Computed properties of NdYIn2Al4 (P4/mmm)

NdYIn2Al4 was built from YGaAl2 (P4/mmm) by replacing Ga by In, then making a 1 + 1 superlattice of Y and Gd (001) planes, then replacing Gd by Nd.

How was it computed?
The geometry is from PBEsol (our DFT code, 420 eV cutoff) under symmetry constraints. Single-point runs followed with LDA+U (VASP; U = 6 eV on Nd f, U = 6 eV on Gd f, U = 6 eV on Tb f). Values from the machine-learned potential MACE-MPA-0 follow a separate relaxation.

Computing times, on virtual CPUs of a shared AMD EPYC server
Method | k-points | One run
PBEsol (our DFT code) | 8×8×4 | 69 s on 2 CPUs
LDA+U (VASP) | 8×8×4 | not given
r2SCAN (our DFT code) | 8×8×4 | 1.8 min on 2 CPUs
MACE-MPA-0 | n/a | under 1 s on 1 CPU
One run is the wall time to compute the 8-atom cell from scratch, at fixed geometry with those k-points, plus any analysis of its bands, orbitals and charges, which differs between methods.

PBEsol: Without U the 4f levels lie too near the Fermi level. LDA+U: An open 4f shell can settle in one of several states. The density of states is a broadened average over interpolated bands, and can be 20% or more from the value at the Fermi level itself. The spins were started parallel, and another order may lie lower.

What does the calculation predict?
Formation energy (eV/atom): PBEsol gives −0.416, MACE-MPA-0 gives −0.381
Spin moment per atom (μB): PBEsol gives 0.44, LDA+U gives 0.10
Volume per atom (Å³): PBEsol gives 20.83, MACE-MPA-0 gives 21.94
Bulk modulus (GPa): MACE-MPA-0 gives 62
Density of states at E_F (states/eV per atom): PBEsol gives 1.01, LDA+U gives 0.81

It has no band gap in PBEsol, and the states at the Fermi level are mainly Nd f. r2SCAN in our DFT code disagrees on the density of states at E_F, giving 0.51 states/eV per atom.

What is known of its stability?
At 0 K, r2SCAN in our DFT code finds no imaginary vibration at the zone centre.

Where are the atoms?
The crystal is tetragonal (P4/mmm). Its primitive cell in extended XYZ format, in Å:
8
Lattice="4.4009 0 0 0 4.4009 0 0 0 8.6052" pbc="T T T"
Al 0 2.2 2.153
Al 0 2.2 6.452
Al 2.2 0 2.153
Al 2.2 0 6.452
In 2.2 2.2 0
In 2.2 2.2 4.303
Nd 0 0 0
Y 0 0 4.303